Computed properties of Co2FeCd (P4/mmm)

Co2FeCd was modelled from Co2FeAl (P4/mmm; itself made from CoFe by substitution) by replacing Al by Cd.

Method
The geometry is from PBE (GPAW, 650 eV cutoff) under symmetry constraints. Values from the machine-learned potential MACE-MPA-0 and PBEsol (VASP) follow a separate relaxation.

Computing times, on virtual CPUs of a shared server
Method | k-points | One run
PBE (GPAW) | 13×13×7 | 2.3 min on 4 CPUs
PBEsol (VASP) | 13×13×7 | not given
MACE-MPA-0 | n/a | under 1 s on 1 CPU
One run is the wall time to compute the 4-atom cell from scratch, at fixed geometry with those k-points, plus any analysis of its bands, orbitals and charges, which differs between methods.

The density of states is a broadened average over interpolated bands, and can be 20% or more from the value at the Fermi level itself. The Fermi velocity is from interpolated bands, which at times puts it 10 to 20% too low. Bulk Co2FeCd was computed with parallel spins. At its relaxed geometry under PBE, the lower of two antiparallel starts ends within 15 meV per magnetic atom, so the true order is left open.

Properties
Property | Method and value
Formation energy (eV/atom) | PBE gives 0.124, MACE-MPA-0 gives 0.130, PBEsol gives 0.140
Spin moment per atom (μB) | PBE gives 1.35, PBEsol gives 1.29
Volume per atom (Å³) | PBE gives 13.34, MACE-MPA-0 gives 13.54, PBEsol gives 12.65
Bulk modulus (GPa) | MACE-MPA-0 gives 144
Density of states at E_F (states/eV per atom) | PBE gives 0.90, PBEsol gives 0.88
Mean Fermi velocity (10⁵ m/s) | PBE gives 2.6, PBEsol gives 2.5

It has no band gap in PBE, and the states at the Fermi level are mainly Co d.

Stability
At 0 K, MACE-MPA-0 finds no imaginary vibration in a supercell of 16 atoms. In PBE it is unstable against its elements.

Structure
The crystal is tetragonal (P4/mmm). Its primitive cell in POSCAR format:
Co2FeCd
1.0
2.9001 0 0
0 2.9001 0
0 0 6.3453
Cd Fe Co
1 1 2
Direct
0 0 0.5
0 0 0
0.5 0.5 0.2091
0.5 0.5 0.7909